Relaxed structures: HfCo6Ge6

A uniaxial stress strained HfCo6Ge6 along [11-20]. Positive strain is tensile. Indices refer to the conventional cell of the ordered crystal (P6/mmm). The atoms and the rest of the lattice relaxed, so that the only stress is the imposed one.

HfCo6Ge6 (P6/mmm), unstable to distortion according to a learned potential, relaxed in PBEsol (VASP):
{"group": "P6/mmm", "cell": {"a": 4.979, "c": 7.685}, "sites": [["Co", "6i", 0, 0.5, 0.2492], ["Ge", "2c", "1/3", "2/3", 0], ["Ge", "2d", "1/3", "2/3", 0.5], ["Ge", "2e", 0, 0, 0.3397], ["Hf", "1a", 0, 0, 0]]}

HfCo6Ge6 (P6/mmm), -2% uniaxial strain along [11-20], relaxed in PBEsol (VASP):
{"group": "Cmmm", "cell": {"a": 4.879, "b": 8.667, "c": 7.717}, "sites": [["Co", "4l", 0, 0.5, 0.2485], ["Co", "8m", 0.25, 0.25, 0.2495], ["Ge", "4i", 0, 0.3325, 0], ["Ge", "4j", 0, 0.3337, 0.5], ["Ge", "4k", 0, 0, 0.3397], ["Hf", "2a", 0, 0, 0]]}

HfCo6Ge6 (P6/mmm), -1% uniaxial strain along [11-20], relaxed in PBEsol (VASP):
{"group": "Cmmm", "cell": {"a": 4.929, "b": 8.645, "c": 7.701}, "sites": [["Co", "4l", 0, 0.5, 0.2489], ["Co", "8m", 0.25, 0.25, 0.2494], ["Ge", "4i", 0, 0.333, 0], ["Ge", "4j", 0, 0.3335, 0.5], ["Ge", "4k", 0, 0, 0.3397], ["Hf", "2a", 0, 0, 0]]}

HfCo6Ge6 (P6/mmm), +1% uniaxial strain along [11-20], relaxed in PBEsol (VASP):
{"group": "Cmmm", "cell": {"a": 5.029, "b": 8.604, "c": 7.67}, "sites": [["Co", "4l", 0, 0.5, 0.2495], ["Co", "8m", 0.25, 0.25, 0.2492], ["Ge", "4i", 0, 0.3337, 0], ["Ge", "4j", 0, 0.3332, 0.5], ["Ge", "4k", 0, 0, 0.3397], ["Hf", "2a", 0, 0, 0]]}

HfCo6Ge6 (P6/mmm), +2% uniaxial strain along [11-20], relaxed in PBEsol (VASP):
{"group": "Cmmm", "cell": {"a": 5.079, "b": 8.586, "c": 7.655}, "sites": [["Co", "4l", 0, 0.5, 0.2496], ["Co", "8m", 0.25, 0.25, 0.2491], ["Ge", "4i", 0, 0.3339, 0], ["Ge", "4j", 0, 0.3331, 0.5], ["Ge", "4k", 0, 0, 0.3397], ["Hf", "2a", 0, 0, 0]]}

HfCo6Ge6 (P6/mmm), +2% uniaxial strain along [11-20], other dimensions held, relaxed in PBEsol (VASP):
{"group": "Cmmm", "cell": {"a": 5.079, "b": 8.624, "c": 7.685}, "sites": [["Co", "4l", 0, 0.5, 0.2495], ["Co", "8m", 0.25, 0.25, 0.2492], ["Ge", "4i", 0, 0.3338, 0], ["Ge", "4j", 0, 0.3333, 0.5], ["Ge", "4k", 0, 0, 0.3395], ["Hf", "2a", 0, 0, 0]]}
